Relaxed structures: TlInBr3

In TlInBr3, one Tl atom in 6 (site 1 of 2) was replaced by Al or Ga. All runs used one cell of 30 atoms, in which the atoms and the lattice relaxed.

TlInBr3 (R3), relaxed in HSE06 (VASP):
{"group": "R3", "cell": {"a": 8.046, "c": 20.351}, "sites": [["Br", "9b", 0.0291, 0.4235, 0.4412], ["Br", "9b", 0.0917, 0.7148, 0.2873], ["In", "3a", 0, 0, 0.2096], ["In", "3a", 0, 0, 0.7024], ["Tl", "3a", 0, 0, 0.4931], ["Tl", "3a", 0, 0, 0.9996]]}

TlInBr3 (R3), relaxed in OFR2 (VASP):
{"group": "R3", "cell": {"a": 7.929, "c": 19.195}, "sites": [["Br", "9b", 0.0255, 0.4229, 0.4468], ["Br", "9b", 0.0873, 0.7135, 0.285], ["In", "3a", 0, 0, 0.2087], ["In", "3a", 0, 0, 0.7033], ["Tl", "3a", 0, 0, 0.4859], ["Tl", "3a", 0, 0, 0.9968]]}

Al substituting for Tl (site 1 of 2) in TlInBr3 (R3), 1 in 6, relaxed in HSE06 (VASP):
30
Lattice="3.9862 -6.9043 0 3.9862 6.9043 0 0 0 20.5987" pbc="T T T"
Br 5.19 -4.12 0.969
Br 1.809 -2.435 0.969
Br 4.959 -0.349 0.969
In 3.986 2.301 2.469
Tl 3.986 -2.301 3.581
Br 2.201 0.453 4.653
Br 6.479 1.679 4.653
Br 3.278 4.772 4.653
In 0 0 6.107
Tl 3.986 2.301 6.865
Br 4.723 -4.875 7.789
Br 1.389 -1.652 7.789
Br 5.847 -0.377 7.789
In 3.986 -2.301 9.418
Tl 0 0 10.385
Br 3.26 0.186 11.541
Br 6.181 2.73 11.541
Br 2.517 3.988 11.541
In 3.986 2.301 13.009
Tl 3.986 -2.301 13.736
Br 5.37 0.638 14.682
Br 1.853 1.934 14.682
Br 4.735 4.332 14.682
In 0 0 16.31
Tl 3.986 2.301 17.279
Br 3.209 -4.408 18.456
Br 6.199 -1.921 18.456
Br 2.55 -0.575 18.456
In 3.986 -2.301 19.95
Al 0 0 20.33

Al substituting for Tl (site 1 of 2) in TlInBr3 (R3), 1 in 6, relaxed in PBEsol (VASP):
30
Lattice="3.8895 -6.7368 0 3.8895 6.7368 0 0 0 20.0469" pbc="T T T"
Br 5.055 -4.086 1.001
Br 1.713 -2.335 1.001
Br 4.901 -0.316 1.001
In 3.89 2.246 2.453
Tl 3.89 -2.246 3.504
Br 2.191 0.482 4.458
Br 6.266 1.656 4.458
Br 3.212 4.598 4.458
In 0 0 5.933
Tl 3.89 2.246 6.673
Br 4.604 -4.7 7.598
Br 1.407 -1.637 7.598
Br 5.658 -0.4 7.598
In 3.89 -2.246 9.231
Tl 0 0 10.091
Br 3.184 0.128 11.173
Br 6.076 2.693 11.173
Br 2.409 3.915 11.173
In 3.89 2.246 12.664
Tl 3.89 -2.246 13.37
Br 5.297 0.595 14.314
Br 1.756 1.852 14.314
Br 4.615 4.29 14.314
In 0 0 15.977
Tl 3.89 2.246 16.787
Br 3.112 -4.335 17.918
Br 6.088 -1.874 17.918
Br 2.468 -0.528 17.918
In 3.89 -2.246 19.44
Al 0 0 19.793

Al substituting for Tl (site 1 of 2) in TlInBr3 (R3), 1 in 6, relaxed in r2SCAN (VASP):
30
Lattice="3.9765 -6.8876 0 3.9765 6.8876 0 0 0 19.9393" pbc="T T T"
Br 5.146 -4.135 1.001
Br 1.799 -2.389 1.001
Br 4.984 -0.364 1.001
In 3.977 2.296 2.388
Tl 3.977 -2.296 3.616
Br 2.2 0.5 4.419
Br 6.42 1.655 4.419
Br 3.31 4.732 4.419
In 0 0 5.881
Tl 3.977 2.296 6.7
Br 4.694 -4.837 7.54
Br 1.417 -1.646 7.54
Br 5.819 -0.404 7.54
In 3.977 -2.296 9.134
Tl 0 0 10.137
Br 3.278 0.168 11.087
Br 6.168 2.755 11.087
Br 2.483 3.964 11.087
In 3.977 2.296 12.574
Tl 3.977 -2.296 13.345
Br 5.397 0.634 14.213
Br 1.827 1.897 14.213
Br 4.706 4.357 14.213
In 0 0 15.854
Tl 3.977 2.296 16.78
Br 3.182 -4.381 17.8
Br 6.18 -1.941 17.8
Br 2.568 -0.565 17.8
In 3.977 -2.296 19.318
Al 0 0 19.759

Ga substituting for Tl (site 1 of 2) in TlInBr3 (R3), 1 in 6, relaxed in HSE06 (VASP):
30
Lattice="3.9822 -6.8973 0 3.9822 6.8973 0 0 0 20.6162" pbc="T T T"
Br 5.165 -4.128 0.984
Br 1.807 -2.409 0.984
Br 4.975 -0.361 0.984
In 3.982 2.299 2.463
Tl 3.982 -2.299 3.598
Br 2.198 0.461 4.65
Br 6.466 1.673 4.65
Br 3.283 4.763 4.65
In 0 0 6.107
Tl 3.982 2.299 6.868
Br 4.712 -4.866 7.786
Br 1.395 -1.648 7.786
Br 5.84 -0.384 7.786
In 3.982 -2.299 9.429
Tl 0 0 10.387
Br 3.257 0.185 11.546
Br 6.176 2.728 11.546
Br 2.514 3.984 11.546
In 3.982 2.299 13.017
Tl 3.982 -2.299 13.746
Br 5.371 0.638 14.687
Br 1.849 1.927 14.687
Br 4.727 4.332 14.687
In 0 0 16.33
Tl 3.982 2.299 17.29
Br 3.19 -4.398 18.48
Br 6.196 -1.936 18.48
Br 2.56 -0.563 18.48
In 3.982 -2.299 19.97
Ga 0 0 20.374

Ga substituting for Tl (site 1 of 2) in TlInBr3 (R3), 1 in 6, relaxed in PBEsol (VASP):
30
Lattice="3.8805 -6.7212 0 3.8805 6.7212 0 0 0 20.1007" pbc="T T T"
Br 5.021 -4.09 1.018
Br 1.709 -2.303 1.018
Br 4.912 -0.328 1.018
In 3.88 2.24 2.442
Tl 3.88 -2.24 3.527
Br 2.187 0.492 4.467
Br 6.241 1.648 4.467
Br 3.213 4.581 4.467
In 0 0 5.943
Tl 3.88 2.24 6.69
Br 4.583 -4.681 7.606
Br 1.416 -1.628 7.606
Br 5.643 -0.412 7.606
In 3.88 -2.24 9.259
Tl 0 0 10.102
Br 3.174 0.126 11.203
Br 6.065 2.686 11.203
Br 2.403 3.909 11.203
In 3.88 2.24 12.699
Tl 3.88 -2.24 13.403
Br 5.292 0.594 14.346
Br 1.748 1.841 14.346
Br 4.601 4.287 14.346
In 0 0 16.028
Tl 3.88 2.24 16.824
Br 3.097 -4.327 17.979
Br 6.08 -1.875 17.979
Br 2.465 -0.519 17.979
In 3.88 -2.24 19.499
Ga 0 0 19.853

Ga substituting for Tl (site 1 of 2) in TlInBr3 (R3), 1 in 6, relaxed in r2SCAN (VASP):
30
Lattice="3.9614 -6.8613 0 3.9614 6.8613 0 0 0 20.0347" pbc="T T T"
Br 5.06 -4.164 1.04
Br 1.787 -2.3 1.04
Br 5.037 -0.397 1.04
In 3.961 2.287 2.351
Tl 3.961 -2.287 3.666
Br 2.195 0.525 4.43
Br 6.37 1.639 4.43
Br 3.318 4.697 4.43
In 0 0 5.889
Tl 3.961 2.287 6.724
Br 4.652 -4.802 7.548
Br 1.438 -1.627 7.548
Br 5.794 -0.432 7.548
In 3.961 -2.287 9.181
Tl 0 0 10.151
Br 3.267 0.162 11.145
Br 6.149 2.748 11.145
Br 2.468 3.951 11.145
In 3.961 2.287 12.635
Tl 3.961 -2.287 13.408
Br 5.398 0.635 14.271
Br 1.812 1.869 14.271
Br 4.674 4.357 14.271
In 0 0 15.958
Tl 3.961 2.287 16.834
Br 3.14 -4.358 17.919
Br 6.166 -1.963 17.919
Br 2.578 -0.54 17.919
In 3.961 -2.287 19.445
Ga 0 0 19.821

Ga substituting for Tl (site 1 of 2) in TlInBr3 (R3), 1 in 6, relaxed in OFR2 (VASP):
30
Lattice="3.9052 -6.7641 0 3.9052 6.7641 0 0 0 19.4772" pbc="T T T"
Br 4.785 -4.205 1.179
Br 1.776 -2.042 1.179
Br 5.154 -0.517 1.179
In 3.905 2.255 2.066
Tl 3.905 -2.255 3.796
Br 2.195 0.595 4.214
Br 6.198 1.603 4.214
Br 3.323 4.566 4.214
In 0 0 5.619
Tl 3.905 2.255 6.532
Br 4.537 -4.697 7.266
Br 1.474 -1.581 7.266
Br 5.704 -0.486 7.266
In 3.905 -2.255 8.91
Tl 0 0 9.83
Br 3.218 0.145 10.783
Br 6.076 2.714 10.783
Br 2.422 3.905 10.783
In 3.905 2.255 12.276
Tl 3.905 -2.255 13.042
Br 5.367 0.614 13.868
Br 1.753 1.809 13.868
Br 4.595 4.341 13.868
In 0 0 15.633
Tl 3.905 2.255 16.338
Br 3.007 -4.246 17.462
Br 6.079 -2.037 17.462
Br 2.63 -0.481 17.462
In 3.905 -2.255 19.02
Ga 0 0 19.253
